BaYCuSe3 (P21/m)

The starting structure is a calculated one from the Open Quantum Materials Database.

The geometry is from HSE06 (our DFT code, 420 eV cutoff) under symmetry constraints. Single-point runs followed with r2SCAN+SOC (our DFT code). Values from r2SCAN (our DFT code) and the machine-learned potential PET-OMat-S follow a separate relaxation.

Computing times, on virtual CPUs of a shared AMD EPYC server
Method | k-points | One run
HSE06 (our DFT code) | 3×7×3 | 77 s on 4 CPUs
HSE06 (VASP) | 2×4×2 | not given
r2SCAN (our DFT code) | 3×7×3 | 1.8 min on 1 CPU
r2SCAN+SOC (our DFT code) | 3×7×3 | 68 s on 8 CPUs
MS-PBEl (VASP) | 3×7×3 | not given
HISS (our DFT code) | 2×4×2 | 97 s on 2 CPUs
PET-OMat-S | n/a | under 1 s on 1 CPU
One run is the wall time to compute the 12-atom cell from scratch, at fixed geometry with those k-points, plus any analysis of its bands, orbitals and charges, which differs between methods. Semilocal runs correct the energies, forces and stresses of HSE06 (VASP) and HISS (our DFT code) for a coarse k-mesh, and a single run's time leaves them out.

Property | Method and value
Band gap (eV) | HSE06 gives 1.54, r2SCAN gives 0.87, r2SCAN+SOC gives 0.90
Formation energy (eV/atom) | HSE06 gives −1.817, r2SCAN gives −1.826, PET-OMat-S gives −1.568
Volume per atom (Å³) | HSE06 gives 27.18, r2SCAN gives 27.17, PET-OMat-S gives 27.49
Bulk modulus (GPa) | PET-OMat-S gives 43
Harmonic-mean electron mass (m_e) | r2SCAN gives 0.530
Shear modulus (GPa) | PET-OMat-S gives 22

In HSE06 the gap is direct; the valence edge is mainly Se p and Cu d; the conduction edge is mainly Y d.

At 0 K, PBEsol in our DFT code finds no imaginary vibration at the zone centre.

The crystal is monoclinic (P21/m). Its primitive cell in fractional coordinates:
a, b, c = 8.805, 4.161, 9.233 Å; α, β, γ = 90°, 105.4°, 90°
Cu 0.081 0.75 0.5886
Cu 0.919 0.25 0.4114
Se 0.1109 0.75 0.8648
Se 0.8891 0.25 0.1352
Se 0.5519 0.75 0.8372
Se 0.4481 0.25 0.1628
Se 0.7866 0.75 0.4769
Se 0.2134 0.25 0.5231
Y 0.674 0.75 0.1616
Y 0.326 0.25 0.8384
Ba 0.1926 0.75 0.2449
Ba 0.8074 0.25 0.7551

Y has 6 Se at 2.82 to 2.90 Å.